Relaxed structures: Sn7Ge

In Sn7Ge, every Ge atom was replaced by Si, In or Sb. Each began in the structure of Sn7Ge, and the atoms and the lattice relaxed within its symmetry.

Sn7Ge (I-42m), relaxed in AM05 (VASP):
{"group": "I-42m", "cell": {"a": 8.096, "c": 6.304}, "sites": [["Ge", "2b", 0, 0, 0.5], ["Sn", "2a", 0, 0, 0], ["Sn", "4d", 0, 0.5, 0.25], ["Sn", "8i", 0.2382, 0.2382, 0.6161]]}

Sn7Ge (I-42m), relaxed in SCAN+rVV10 (VASP):
{"group": "I-42m", "cell": {"a": 8.154, "c": 6.283}, "sites": [["Ge", "2b", 0, 0, 0.5], ["Sn", "2a", 0, 0, 0], ["Sn", "4d", 0, 0.5, 0.25], ["Sn", "8i", 0.2373, 0.2373, 0.6232]]}

Sn7Si (I-42m), relaxed in PBEsol (our DFT code):
{"group": "I-42m", "cell": {"a": 8.068, "c": 6.277}, "sites": [["Si", "2a", 0, 0, 0], ["Sn", "2b", 0, 0, 0.5], ["Sn", "4d", 0, 0.5, 0.25], ["Sn", "8i", 0.2332, 0.2332, 0.889]]}

Sn7Si (I-42m), relaxed in r2SCAN (our DFT code):
{"group": "I-42m", "cell": {"a": 8.139, "c": 6.338}, "sites": [["Si", "2a", 0, 0, 0], ["Sn", "2b", 0, 0, 0.5], ["Sn", "4d", 0, 0.5, 0.25], ["Sn", "8i", 0.2313, 0.2313, 0.8807]]}

Sn7Si (I-42m), relaxed in SCAN+rVV10 (VASP):
{"group": "I-42m", "cell": {"a": 8.124, "c": 6.278}, "sites": [["Si", "2a", 0, 0, 0], ["Sn", "2b", 0, 0, 0.5], ["Sn", "4d", 0, 0.5, 0.25], ["Sn", "8i", 0.2306, 0.2306, 0.8786]]}

Sn7Si (I-42m), relaxed in LDA (CP2K):
{"group": "I-42m", "cell": {"a": 7.973, "c": 6.241}, "sites": [["Si", "2b", 0, 0, 0.5], ["Sn", "2a", 0, 0, 0], ["Sn", "4d", 0, 0.5, 0.25], ["Sn", "8i", 0.233, 0.233, 0.3835]]}

InSn7 (I-42m), relaxed in AM05 (VASP):
{"group": "I-42m", "cell": {"a": 8.266, "c": 6.267}, "sites": [["In", "2b", 0, 0, 0.5], ["Sn", "2a", 0, 0, 0], ["Sn", "4d", 0, 0.5, 0.25], ["Sn", "8i", 0.248, 0.248, 0.1285]]}

InSn7 (I-42m), relaxed in r2SCAN (our DFT code):
{"group": "I-42m", "cell": {"a": 8.353, "c": 6.318}, "sites": [["In", "2b", 0, 0, 0.5], ["Sn", "2a", 0, 0, 0], ["Sn", "4d", 0, 0.5, 0.25], ["Sn", "8i", 0.2459, 0.2459, 0.1318]]}

InSn7 (I-42m), relaxed in HSE06 (our DFT code):
{"group": "I-42m", "cell": {"a": 8.271, "c": 6.371}, "sites": [["In", "2a", 0, 0, 0], ["Sn", "2b", 0, 0, 0.5], ["Sn", "4d", 0, 0.5, 0.25], ["Sn", "8i", 0.2471, 0.2471, 0.3723]]}

InSn7 (I-42m), relaxed in LDA (CP2K):
{"group": "I-42m", "cell": {"a": 8.183, "c": 6.213}, "sites": [["In", "2b", 0, 0, 0.5], ["Sn", "2a", 0, 0, 0], ["Sn", "4d", 0, 0.5, 0.25], ["Sn", "8i", 0.2465, 0.2465, 0.8694]]}

Sn7Sb (I-42m), relaxed in PBEsol (our DFT code):
{"group": "I-42m", "cell": {"a": 8.251, "c": 6.365}, "sites": [["Sb", "2b", 0, 0, 0.5], ["Sn", "2a", 0, 0, 0], ["Sn", "4d", 0, 0.5, 0.25], ["Sn", "8i", 0.2491, 0.2491, 0.1214]]}

Sn7Sb (I-42m), relaxed in r2SCAN (our DFT code):
{"group": "I-42m", "cell": {"a": 8.313, "c": 6.439}, "sites": [["Sb", "2b", 0, 0, 0.5], ["Sn", "2a", 0, 0, 0], ["Sn", "4d", 0, 0.5, 0.25], ["Sn", "8i", 0.2489, 0.2489, 0.1215]]}

Sn7Sb (I-42m), relaxed in SCAN+rVV10 (VASP):
{"group": "I-42m", "cell": {"a": 8.296, "c": 6.369}, "sites": [["Sb", "2b", 0, 0, 0.5], ["Sn", "2a", 0, 0, 0], ["Sn", "4d", 0, 0.5, 0.25], ["Sn", "8i", 0.249, 0.249, 0.1246]]}

Sn7Sb (I-42m), relaxed in LDA (CP2K):
{"group": "I-42m", "cell": {"a": 8.153, "c": 6.334}, "sites": [["Sb", "2a", 0, 0, 0], ["Sn", "2b", 0, 0, 0.5], ["Sn", "4d", 0, 0.5, 0.25], ["Sn", "8i", 0.2481, 0.2481, 0.3769]]}

Sn7Sb (I-42m), held on the lattice of Sn7Ge, relaxed in PBEsol (our DFT code):
{"group": "I-42m", "cell": {"a": 8.105, "c": 6.306}, "sites": [["Sb", "2b", 0, 0, 0.5], ["Sn", "2a", 0, 0, 0], ["Sn", "4d", 0, 0.5, 0.25], ["Sn", "8i", 0.2489, 0.2489, 0.1224]]}

Sn7Sb (I-42m), held on the lattice of Sn7Ge, relaxed in r2SCAN (our DFT code):
{"group": "I-42m", "cell": {"a": 8.163, "c": 6.375}, "sites": [["Sb", "2b", 0, 0, 0.5], ["Sn", "2a", 0, 0, 0], ["Sn", "4d", 0, 0.5, 0.25], ["Sn", "8i", 0.2486, 0.2486, 0.1218]]}

Sn7Sb (I-42m), held on the lattice of Sn7Ge, relaxed in SCAN+rVV10 (VASP):
{"group": "I-42m", "cell": {"a": 8.152, "c": 6.293}, "sites": [["Sb", "2b", 0, 0, 0.5], ["Sn", "2a", 0, 0, 0], ["Sn", "4d", 0, 0.5, 0.25], ["Sn", "8i", 0.2485, 0.2485, 0.126]]}

Sn7Sb (I-42m), held on the lattice of Sn7Ge, relaxed in LDA (CP2K):
{"group": "I-42m", "cell": {"a": 8.006, "c": 6.272}, "sites": [["Sb", "2b", 0, 0, 0.5], ["Sn", "2a", 0, 0, 0], ["Sn", "4d", 0, 0.5, 0.25], ["Sn", "8i", 0.2479, 0.2479, 0.1238]]}
